Relaxed structures: Ca4IrPt

Films of Ca4IrPt with (001) faces were cut to different thicknesses. Each has the bulk's composition, and bare surfaces. Indices refer to the conventional cell of the ordered crystal (C2/c). The in-plane lattice was held at the bulk's, and all atoms relaxed.

Ca4IrPt (C2/c), relaxed in PBEsol (GPAW):
{"group": "C2/c", "cell": {"a": 9.026, "b": 13.182, "c": 6.195, "beta": 122.32}, "sites": [["Ca", "8f", 0.1246, 0.1753, 0.5906], ["Ca", "8f", 0.1992, 0.4409, 0.7702], ["Ir", "4e", 0, 0.0023, 0.75], ["Pt", "4e", 0, 0.363, 0.25]]}

The (001) surface of Ca4IrPt (C2/c), 5.2 Å film, relaxed in r2SCAN (VASP):
12
Lattice="8.0627 0.0206 0 -2.8932 7.5257 0 0 0 17.2817" pbc="T T F"
Ca 2.061 0.808 7.031
Ca 0.638 4.529 7.064
Ca 5.738 1.774 7.351
Ca 4.29 5.446 7.368
Ir 3.176 3.105 8.405
Pt 1.817 6.882 8.383
Ir 0.634 2.457 8.877
Pt -0.9 6.205 8.899
Ca 7.583 0.137 9.913
Ca 6.135 3.808 9.931
Ca 3.172 1.033 10.218
Ca 1.749 4.754 10.251

The (001) surface of Ca4IrPt (C2/c), 5.2 Å film, relaxed in PBEsol (GPAW):
12
Lattice="7.988 -0.0015 0 -2.8868 7.4481 0 0 0 17.2817" pbc="T T F"
Ca 2.054 0.799 7.041
Ca 0.637 4.472 7.068
Ca 5.704 1.748 7.361
Ca 4.258 5.384 7.375
Ir 3.15 3.071 8.413
Pt 1.777 6.806 8.394
Ir 0.609 2.417 8.869
Pt -0.904 6.13 8.887
Ca 7.49 0.103 9.907
Ca 6.044 3.739 9.921
Ca 3.122 1.016 10.214
Ca 1.705 4.689 10.241

The (001) surface of Ca4IrPt (C2/c), 7.8 Å film, relaxed in r2SCAN (VASP):
18
Lattice="8.0627 0.0206 0 -2.8932 7.5257 0 0 0 19.8968" pbc="T T F"
Ca 3.286 3.961 6.85
Ca 6.602 2.061 6.995
Pt 2.656 6.845 7.144
Ca -2.26 6.986 7.09
Ir 1.333 2.261 7.896
Ca 0.396 4.857 8.208
Ca 3.491 0.749 9.051
Ca 3.55 6.173 9.636
Ir 2.424 3.446 9.948
Pt -1.549 6.168 9.948
Ca 0.289 1.413 10.261
Ca 5.325 3.426 10.846
Ca 0.376 4.828 11.688
Ir 3.136 4.892 12.001
Pt -0.661 2.003 12.753
Ca 5.495 6.556 12.806
Ca 5.226 0.052 12.902
Ca 2.256 2.457 13.047

The (001) surface of Ca4IrPt (C2/c), 7.8 Å film, relaxed in PBEsol (GPAW):
18
Lattice="7.988 -0.0015 0 -2.8868 7.4481 0 0 0 19.8968" pbc="T T F"
Ca 3.272 3.894 6.928
Ca 6.527 2.002 7.016
Ca -2.256 6.907 7.113
Pt 2.599 6.753 7.168
Ir 1.298 2.21 7.892
Ca 0.382 4.795 8.221
Ca 3.443 0.724 9.075
Ca 3.482 6.112 9.65
Ir 2.4 3.396 9.948
Pt -1.559 6.108 9.948
Ca 0.258 1.405 10.247
Ca 5.268 3.388 10.821
Ca 0.367 4.772 11.676
Ir 3.107 4.852 12.004
Pt -0.659 1.997 12.729
Ca 5.432 6.467 12.784
Ca 5.19 0.051 12.881
Ca 2.25 2.402 12.969

The (001) surface of Ca4IrPt (C2/c), 10.5 Å film, relaxed in r2SCAN (VASP):
24
Lattice="8.0627 0.0206 0 -2.8932 7.5257 0 0 0 22.5119" pbc="T T F"
Ca 6.882 2.67 6.526
Ca 0.996 0.045 6.64
Ca 3.412 4.803 7.174
Pt 6.367 0.105 7.747
Ir 1.468 2.775 7.828
Ca 0.236 5.161 8.476
Ca 3.811 1.392 8.56
Ca 0.164 1.262 9.712
Ir 2.471 3.752 10.047
Ca 5.337 4.187 10.422
Ca 2.596 6.654 10.482
Pt -0.561 6.72 10.621
Pt 6.276 1.623 11.89
Ca 3.119 1.688 12.029
Ca 0.378 4.156 12.089
Ir 3.244 4.59 12.465
Ca -2.512 7.06 12.8
Ca 5.479 3.182 14.036
Ca 1.904 6.951 13.952
Ir 4.247 5.567 14.683
Pt 2.241 0.712 14.765
Ca 2.303 3.539 15.338
Ca 7.612 0.772 15.872
Ca -1.167 5.673 15.986

The (001) surface of Ca4IrPt (C2/c), 10.5 Å film, relaxed in PBEsol (GPAW):
24
Lattice="7.988 -0.0015 0 -2.8868 7.4481 0 0 0 22.5119" pbc="T T F"
Ca 6.773 2.558 6.566
Ca -1.92 7.444 6.702
Ca 3.377 4.679 7.224
Pt 6.285 0.034 7.794
Ir 1.41 2.679 7.793
Ca 0.236 5.073 8.472
Ca 3.742 1.331 8.606
Ca 0.144 1.254 9.734
Ir 2.421 3.677 10.01
Ca 5.257 4.13 10.441
Ca 2.549 6.541 10.497
Pt -0.568 6.648 10.593
Pt 6.207 1.585 11.919
Ca 3.091 1.691 12.015
Ca 0.383 4.102 12.071
Ir 3.219 4.556 12.502
Ca -2.493 6.98 12.778
Ca 1.897 6.901 13.906
Ca 5.403 3.159 14.04
Pt 2.242 0.751 14.718
Ir 4.229 5.553 14.719
Ca 2.262 3.553 15.288
Ca 7.56 0.788 15.81
Ca -1.134 5.675 15.946
